Relaxed structures: Mo6NiS8

Hydrostatic pressure was applied to Mo6NiS8. The atoms and the lattice relaxed at each pressure.

Mo6NiS8 (R-3), at 4 GPa, spin-polarized, relaxed in PBEsol (VASP):
{"group": "R-3", "cell": {"a": 9.079, "c": 10.28}, "sites": [["Mo", "18f", 0.0216, 0.8413, 0.3882], ["Ni", "3a", 0, 0, 0], ["S", "6c", 0, 0, 0.2076], ["S", "18f", 0.0051, 0.6188, 0.2528]]}

Mo6NiS8 (R-3), at 8 GPa, spin-polarized, relaxed in PBEsol (VASP):
{"group": "R-3", "cell": {"a": 8.942, "c": 10.254}, "sites": [["Mo", "18f", 0.0225, 0.8403, 0.3883], ["Ni", "3a", 0, 0, 0], ["S", "6c", 0, 0, 0.208], ["S", "18f", 0.0005, 0.385, 0.7482]]}

Mo6NiS8 (R-3), at 12 GPa, spin-polarized, relaxed in PBEsol (VASP):
{"group": "R-3", "cell": {"a": 8.825, "c": 10.232}, "sites": [["Mo", "18f", 0.0231, 0.8394, 0.3885], ["Ni", "3a", 0, 0, 0], ["S", "6c", 0, 0, 0.2084], ["S", "18f", 0.0053, 0.3879, 0.7492]]}
